Relaxed structures: PtIn2

The amount of Ga in PtIn2 was varied, by putting it in place of one In atom in cells of 60, 39 and 24 atoms. In each cell the atoms and the lattice relaxed.

PtIn2 (Fm-3m), relaxed in r2SCAN+rVV10 (VASP):
{"group": "Fm-3m", "cell": {"a": 6.388}, "sites": [["In", "8c", 0.25, 0.25, 0.25], ["Pt", "4a", 0, 0, 0]]}

Ga substituting for In in PtIn2 (Fm-3m), 2.5% Ga, relaxed in r2SCAN (our DFT code):
{"group": "I-4", "cell": {"a": 14.301, "c": 12.784}, "sites": [["Ga", "2b", 0, 0, 0.5], ["In", "2a", 0, 0, 0], ["In", "2c", 0, 0.5, 0.25], ["In", "2d", 0, 0.5, 0.75], ["In", "4e", 0, 0, 0.2507], ["In", "4f", 0, 0.5, 0.001], ["In", "8g", 0.0985, 0.7027, 0.2518], ["In", "8g", 0.0992, 0.7, 0.0009], ["In", "8g", 0.0998, 0.1993, 0.7486], ["In", "8g", 0.1, 0.6997, 0.7501], ["In", "8g", 0.1, 0.7009, 0.5], ["In", "8g", 0.1001, 0.1994, 0.251], ["In", "8g", 0.1003, 0.1998, 0.0001], ["In", "8g", 0.1005, 0.1999, 0.4996], ["Pt", "8g", 0.0477, 0.8562, 0.3805], ["Pt", "8g", 0.0496, 0.85, 0.8748], ["Pt", "8g", 0.0502, 0.3501, 0.6244], ["Pt", "8g", 0.0512, 0.3496, 0.1261], ["Pt", "8g", 0.2492, 0.7505, 0.1258]]}

Ga substituting for In in PtIn2 (Fm-3m), 2.5% Ga, relaxed in PBEsol (our DFT code):
{"group": "I-4", "cell": {"a": 14.231, "c": 12.72}, "sites": [["Ga", "2b", 0, 0, 0.5], ["In", "2a", 0, 0, 0], ["In", "2c", 0, 0.5, 0.25], ["In", "2d", 0, 0.5, 0.75], ["In", "4e", 0, 0, 0.2504], ["In", "4f", 0, 0.5, 0.0011], ["In", "8g", 0.0985, 0.7028, 0.2519], ["In", "8g", 0.0992, 0.6999, 0.0009], ["In", "8g", 0.0997, 0.1993, 0.7485], ["In", "8g", 0.1, 0.6996, 0.7501], ["In", "8g", 0.1, 0.701, 0.5], ["In", "8g", 0.1001, 0.1994, 0.2511], ["In", "8g", 0.1002, 0.1998, 0.0001], ["In", "8g", 0.1006, 0.2002, 0.4995], ["Pt", "8g", 0.0478, 0.8562, 0.3806], ["Pt", "8g", 0.0497, 0.85, 0.8748], ["Pt", "8g", 0.0501, 0.3502, 0.6243], ["Pt", "8g", 0.0513, 0.3496, 0.1262], ["Pt", "8g", 0.2491, 0.7506, 0.1259]]}

Ga substituting for In in PtIn2 (Fm-3m), 2.5% Ga, relaxed in N12 (VASP):
{"group": "I-4", "cell": {"a": 14.268, "c": 12.745}, "sites": [["Ga", "2b", 0, 0, 0.5], ["In", "2a", 0, 0, 0], ["In", "2c", 0, 0.5, 0.25], ["In", "2d", 0, 0.5, 0.75], ["In", "4e", 0, 0, 0.2505], ["In", "4f", 0, 0.5, 0.001], ["In", "8g", 0.0986, 0.7027, 0.2518], ["In", "8g", 0.0993, 0.7, 0.0009], ["In", "8g", 0.0998, 0.1993, 0.7486], ["In", "8g", 0.1, 0.7009, 0.5], ["In", "8g", 0.1, 0.6997, 0.7501], ["In", "8g", 0.1, 0.1995, 0.251], ["In", "8g", 0.1002, 0.1998, 0.0001], ["In", "8g", 0.1005, 0.2, 0.4996], ["Pt", "8g", 0.0478, 0.8562, 0.3805], ["Pt", "8g", 0.0497, 0.85, 0.8748], ["Pt", "8g", 0.0501, 0.3501, 0.6244], ["Pt", "8g", 0.0512, 0.3496, 0.126], ["Pt", "8g", 0.2492, 0.7505, 0.1258]]}

Ga substituting for In in PtIn2 (Fm-3m), 2.5% Ga, relaxed in HSE06 (our DFT code):
{"group": "I-4", "cell": {"a": 14.308, "c": 12.778}, "sites": [["Ga", "2b", 0, 0, 0.5], ["In", "2a", 0, 0, 0], ["In", "2c", 0, 0.5, 0.25], ["In", "2d", 0, 0.5, 0.75], ["In", "4e", 0, 0, 0.2507], ["In", "4f", 0, 0.5, 0.001], ["In", "8g", 0.0987, 0.7025, 0.2517], ["In", "8g", 0.0993, 0.7, 0.0008], ["In", "8g", 0.0998, 0.1994, 0.7487], ["In", "8g", 0.1, 0.6997, 0.7501], ["In", "8g", 0.1, 0.7008, 0.5], ["In", "8g", 0.1001, 0.1994, 0.2509], ["In", "8g", 0.1003, 0.1997, 0.0002], ["In", "8g", 0.1005, 0.1999, 0.4996], ["Pt", "8g", 0.0478, 0.8558, 0.3802], ["Pt", "8g", 0.0496, 0.85, 0.8748], ["Pt", "8g", 0.0502, 0.3501, 0.6244], ["Pt", "8g", 0.0512, 0.3496, 0.1261], ["Pt", "8g", 0.2493, 0.7505, 0.1257]]}

Ga substituting for In in PtIn2 (Fm-3m), 3.85% Ga, relaxed in r2SCAN (our DFT code):
{"group": "R3", "cell": {"a": 16.269, "c": 11.084}, "sites": [["Ga", "3a", 0, 0, 0.2119], ["In", "3a", 0, 0, 0.7071], ["In", "9b", 0.0224, 0.4349, 0.3795], ["In", "9b", 0.0267, 0.4365, 0.8795], ["In", "9b", 0.0515, 0.8721, 0.0441], ["In", "9b", 0.0517, 0.8724, 0.5441], ["In", "9b", 0.1028, 0.7438, 0.3781], ["In", "9b", 0.1033, 0.7434, 0.8783], ["In", "9b", 0.1784, 0.0511, 0.8788], ["In", "9b", 0.1794, 0.0511, 0.3779], ["Pt", "3a", 0, 0, 0.4515], ["Pt", "9b", 0.0248, 0.4347, 0.1296], ["Pt", "9b", 0.0518, 0.8718, 0.7936], ["Pt", "9b", 0.1028, 0.7439, 0.1282], ["Pt", "9b", 0.172, 0.0493, 0.1314]]}

Ga substituting for In in PtIn2 (Fm-3m), 3.85% Ga, relaxed in PBEsol (our DFT code):
{"group": "R3", "cell": {"a": 16.185, "c": 11.035}, "sites": [["Ga", "3a", 0, 0, 0.2121], ["In", "3a", 0, 0, 0.7068], ["In", "9b", 0.0222, 0.4348, 0.3795], ["In", "9b", 0.0268, 0.4365, 0.8796], ["In", "9b", 0.0515, 0.8719, 0.0437], ["In", "9b", 0.0517, 0.8724, 0.5441], ["In", "9b", 0.1028, 0.7438, 0.378], ["In", "9b", 0.1033, 0.7434, 0.8784], ["In", "9b", 0.1783, 0.0511, 0.879], ["In", "9b", 0.1797, 0.0511, 0.378], ["Pt", "3a", 0, 0, 0.4513], ["Pt", "9b", 0.0247, 0.4346, 0.1297], ["Pt", "9b", 0.0519, 0.8719, 0.7935], ["Pt", "9b", 0.1028, 0.7438, 0.1283], ["Pt", "9b", 0.1719, 0.0493, 0.1315]]}

Ga substituting for In in PtIn2 (Fm-3m), 3.85% Ga, relaxed in N12 (VASP):
{"group": "R3", "cell": {"a": 16.227, "c": 11.047}, "sites": [["Ga", "3a", 0, 0, 0.2118], ["In", "3a", 0, 0, 0.7071], ["In", "9b", 0.0224, 0.4349, 0.3796], ["In", "9b", 0.0268, 0.4365, 0.8793], ["In", "9b", 0.0515, 0.872, 0.0441], ["In", "9b", 0.0517, 0.8724, 0.544], ["In", "9b", 0.1028, 0.7438, 0.3783], ["In", "9b", 0.1033, 0.7435, 0.8782], ["In", "9b", 0.1784, 0.0511, 0.8788], ["In", "9b", 0.1796, 0.0511, 0.378], ["Pt", "3a", 0, 0, 0.4513], ["Pt", "9b", 0.0248, 0.4347, 0.1296], ["Pt", "9b", 0.0518, 0.8719, 0.7936], ["Pt", "9b", 0.1028, 0.7439, 0.1283], ["Pt", "9b", 0.1719, 0.0493, 0.1315]]}

Ga substituting for In in PtIn2 (Fm-3m), 3.85% Ga, relaxed in HSE06 (our DFT code):
{"group": "R3", "cell": {"a": 16.258, "c": 11.104}, "sites": [["Ga", "3a", 0, 0, 0.2124], ["In", "3a", 0, 0, 0.7072], ["In", "9b", 0.0226, 0.4349, 0.3791], ["In", "9b", 0.0267, 0.4364, 0.8797], ["In", "9b", 0.0515, 0.8721, 0.0437], ["In", "9b", 0.0517, 0.8723, 0.5445], ["In", "9b", 0.1028, 0.7438, 0.3778], ["In", "9b", 0.1032, 0.7434, 0.8787], ["In", "9b", 0.1784, 0.0511, 0.8791], ["In", "9b", 0.1794, 0.0511, 0.3775], ["Pt", "3a", 0, 0, 0.4521], ["Pt", "9b", 0.0248, 0.4347, 0.1296], ["Pt", "9b", 0.0518, 0.8718, 0.7937], ["Pt", "9b", 0.1028, 0.7439, 0.1282], ["Pt", "9b", 0.1723, 0.0494, 0.1313]]}

Ga substituting for In in PtIn2 (Fm-3m), 6.25% Ga, relaxed in r2SCAN (our DFT code):
{"group": "F-43m", "cell": {"a": 12.757}, "sites": [["Ga", "4a", 0, 0, 0], ["In", "4b", 0, 0, 0.5], ["In", "4c", 0.25, 0.25, 0.25], ["In", "4d", 0.25, 0.25, 0.75], ["In", "24f", 0, 0, 0.2488], ["In", "24g", 0.001, 0.25, 0.25], ["Pt", "16e", 0.1213, 0.1213, 0.1213], ["Pt", "16e", 0.125, 0.125, 0.625]]}

Ga substituting for In in PtIn2 (Fm-3m), 6.25% Ga, relaxed in PBEsol (our DFT code):
{"group": "F-43m", "cell": {"a": 12.696}, "sites": [["Ga", "4a", 0, 0, 0], ["In", "4b", 0, 0, 0.5], ["In", "4c", 0.25, 0.25, 0.25], ["In", "4d", 0.25, 0.25, 0.75], ["In", "24f", 0, 0, 0.2491], ["In", "24g", 0.001, 0.25, 0.25], ["Pt", "16e", 0.1212, 0.1212, 0.1212], ["Pt", "16e", 0.125, 0.125, 0.625]]}

Ga substituting for In in PtIn2 (Fm-3m), 6.25% Ga, relaxed in N12 (VASP):
{"group": "F-43m", "cell": {"a": 12.723}, "sites": [["Ga", "4a", 0, 0, 0], ["In", "4b", 0, 0, 0.5], ["In", "4c", 0.25, 0.25, 0.25], ["In", "4d", 0.25, 0.25, 0.75], ["In", "24f", 0, 0, 0.2489], ["In", "24g", 0.0009, 0.25, 0.25], ["Pt", "16e", 0.1213, 0.1213, 0.1213], ["Pt", "16e", 0.125, 0.125, 0.625]]}

Ga substituting for In in PtIn2 (Fm-3m), 6.25% Ga, relaxed in r2SCAN+rVV10 (VASP):
{"group": "F-43m", "cell": {"a": 12.716}, "sites": [["Ga", "4a", 0, 0, 0], ["In", "4b", 0, 0, 0.5], ["In", "4c", 0.25, 0.25, 0.25], ["In", "4d", 0.25, 0.25, 0.75], ["In", "24f", 0, 0, 0.249], ["In", "24g", 0.001, 0.25, 0.25], ["Pt", "16e", 0.1213, 0.1213, 0.1213], ["Pt", "16e", 0.125, 0.125, 0.625]]}

Ga substituting for In in PtIn2 (Fm-3m), 6.25% Ga, relaxed in HSE06 (our DFT code):
{"group": "F-43m", "cell": {"a": 12.759}, "sites": [["Ga", "4a", 0, 0, 0], ["In", "4b", 0, 0, 0.5], ["In", "4c", 0.25, 0.25, 0.25], ["In", "4d", 0.25, 0.25, 0.75], ["In", "24f", 0, 0, 0.2488], ["In", "24g", 0.0009, 0.25, 0.25], ["Pt", "16e", 0.1216, 0.1216, 0.1216], ["Pt", "16e", 0.125, 0.125, 0.625]]}
